Tetragonal HfPtGe2 from first principles

HfPtGe2 was modelled from HfCoGe2 (P4/nmm) by replacing Co by Pt.

We optimised the atoms and lattice with plane-wave r2SCAN in our DFT code, keeping the symmetry. For comparison we relaxed it with the hybrid HSE06 (our DFT code), PBEsol (our DFT code) and the machine-learned potential PET-OMat-S.

Computing times, on virtual CPUs of a shared AMD EPYC server
Method | k-points | One run
r2SCAN (our DFT code) | 10×10×4 | 61 s on 1 CPU
r2SCAN (GPAW) | 10×10×4 | not given
PBEsol (our DFT code) | 10×10×4 | 44 s on 1 CPU
r2SCAN (our DFT code, second run) | 10×10×4 | 54 s on 1 CPU
mBEEF (VASP) | 10×10×4 | not given
HSE06 (our DFT code) | 8×8×3 | 49 s on 6 CPUs
PET-OMat-S | n/a | under 1 s on 1 CPU
One run is the wall time to compute the 8-atom cell from scratch, at fixed geometry with those k-points, plus any analysis of its bands, orbitals and charges, which differs between methods.

HSE06 tends to make a metal's bands too wide and its moments too large, so a GGA is often nearer to measurement. The density of states is a broadened average over interpolated bands, and can be 20% or more from the value at the Fermi level itself.

The crystal is tetragonal (P4/nmm). Its primitive cell in extended XYZ format, in Å:
8
Lattice="0 -2.7472 2.7472 0 2.7472 2.7472 -9.0309 0 0" pbc="T T T"
Pt 0 0 0
Pt 0 0 2.747
Ge -4.515 0 0
Ge -4.515 0 2.747
Ge -7.269 -1.374 1.374
Ge -1.762 1.374 1.374
Hf -2.371 -1.374 1.374
Hf -6.66 1.374 1.374

Formation energy (eV/atom): r2SCAN gives −0.552, HSE06 gives −0.625, PBEsol gives −0.620, PET-OMat-S gives −0.549
Volume per atom (Å³): r2SCAN gives 17.04, HSE06 gives 17.03, PBEsol gives 16.70, PET-OMat-S gives 17.39
Bulk modulus (GPa): HSE06 gives 136, PBEsol gives 147, PET-OMat-S gives 127
Density of states at E_F (states/eV per atom): r2SCAN gives 0.49, HSE06 gives 0.38, PBEsol gives 0.49
Shear modulus (GPa): HSE06 gives 66, PBEsol gives 69, PET-OMat-S gives 49
Debye temperature from elasticity (K): HSE06 gives 296, PBEsol gives 301, PET-OMat-S gives 255
Highest phonon at Γ (cm⁻¹): r2SCAN gives 212, PBEsol gives 216, PET-OMat-S gives 196

It has no band gap in r2SCAN, and the states at the Fermi level are mainly Hf d and Pt d. It has none in HSE06 either.

At 0 K, r2SCAN finds no imaginary vibration at the zone centre.